Monoclinic CsTaOBr4 from first principles

This crystal was built from CsTaOCl4 (C2) by replacing Cl by Br.

The geometry is from r2SCAN (our DFT code, 500 eV cutoff) under symmetry constraints. Single-point runs followed with the hybrid HSE06 (our DFT code). Values from PBEsol (our DFT code) follow a separate relaxation.

Computing times, on virtual CPUs of a shared AMD EPYC server
Method | k-points | One run
r2SCAN (our DFT code) | 7×7×4 | 94 s on 1 CPU
PBEsol (our DFT code) | 7×7×4 | 53 s on 1 CPU
TASK (GPAW) | 7×7×4 | not given
B3PW91 (VASP) | 4×4×2 | not given
HSE06 (our DFT code) | 4×4×2 | 55 s on 1 CPU
One run is the wall time to compute the 7-atom cell from scratch, at fixed geometry with those k-points, plus any analysis of its bands, orbitals and charges, which differs between methods.

The formation energy's elemental references include the Br2 molecule.

Property | Method and value
Band gap (eV) | r2SCAN gives 2.67, HSE06 gives 3.42, PBEsol gives 2.25
Formation energy (eV/atom) | r2SCAN gives −1.884, PBEsol gives −1.713
Volume per atom (Å³) | r2SCAN gives 31.05, PBEsol gives 29.87
Mean static permittivity | r2SCAN gives 6.7, PBEsol gives 8.9
Bulk modulus (GPa) | PBEsol gives 11
Long-wavelength refractive index | r2SCAN gives 1.90, PBEsol gives 2.03

In r2SCAN the gap is direct; the valence edge is mainly Br p; the conduction edge is mainly Ta d and Br p.

At 0 K, r2SCAN finds no imaginary vibration at the zone centre.

The crystal is monoclinic (C2). Its primitive cell in JSON:
{"lattice_angstrom": [[6.8292, -1.9836, 0.0709], [6.8292, 1.9836, 0.0709], [-2.905, 0.0, 7.9917]], "species": ["O", "Br", "Br", "Br", "Br", "Cs", "Ta"], "fractional": [[0.0027, 0.9973, 0.5], [0.6309, 0.6419, 0.3588], [0.3581, 0.3691, 0.6412], [0.6412, 0.6474, 0.7832], [0.3526, 0.3588, 0.2168], [0.9987, 0.0013, 0.0], [0.5475, 0.4525, 0.5]]}